Crystal record: RuPtAgAl (F-43m)

The starting structure is that of Co2NiAl (I4/mmm), with Co replaced by equal parts of Ru and Pt and Ni replaced by Ag in one ordered arrangement.

We optimised the atoms and lattice with plane-wave PBEsol, keeping the symmetry. For comparison we relaxed it with the machine-learned potential PET-OMat-S and r2SCAN.

Computing times, on virtual CPUs of a shared Intel Xeon (Granite Rapids) server
Method | k-points | One run
PBEsol | 12×12×12 | 37 s on 1 CPU
r2SCAN | 12×12×12 | 1.9 min on 1 CPU
PET-OMat-S | n/a | under 1 s on 1 CPU
One run is the wall time to compute the 4-atom cell from scratch, at fixed geometry with those k-points, plus any analysis of its bands, orbitals and charges, which differs between methods.

The density of states is a broadened average over interpolated bands, and can be 20% or more from the value at the Fermi level itself. The Fermi velocity is from interpolated bands, which at times puts it 10 to 20% too low.

data_RuPtAgAl
_symmetry_space_group_name_H-M 'F-43m'
_symmetry_Int_Tables_number 216
_cell_length_a 6.158
_cell_length_b 6.158
_cell_length_c 6.158
_cell_angle_alpha 90
_cell_angle_beta 90
_cell_angle_gamma 90
loop_
_atom_site_label
_atom_site_fract_x
_atom_site_fract_y
_atom_site_fract_z
Al1 0 0 0
Ru1 0.25 0.25 0.25
Ag1 0 0 0.5
Pt1 0.25 0.25 0.75

At 0 K, PBEsol finds no imaginary vibration at the zone centre.

Property | PBEsol | PET-OMat-S | r2SCAN
Formation energy (eV/atom) | −0.146 | −0.156 | −0.166
Volume per atom (Å³) | 14.60 | 15.15 | 14.82
Bulk modulus (GPa) | 206 | 176 | n/a
Density of states at E_F (states/eV per atom) | 0.92 | n/a | 0.85
Shear modulus (GPa) | 56 | 44 | n/a
Debye temperature from elasticity (K) | 293 | 264 | n/a
Highest phonon at Γ (cm⁻¹) | 255 | 240 | n/a
Mean Fermi velocity (10⁵ m/s) | 3.3 | n/a | 3.8

It has no band gap in PBEsol, and the states at the Fermi level are mainly Ru d.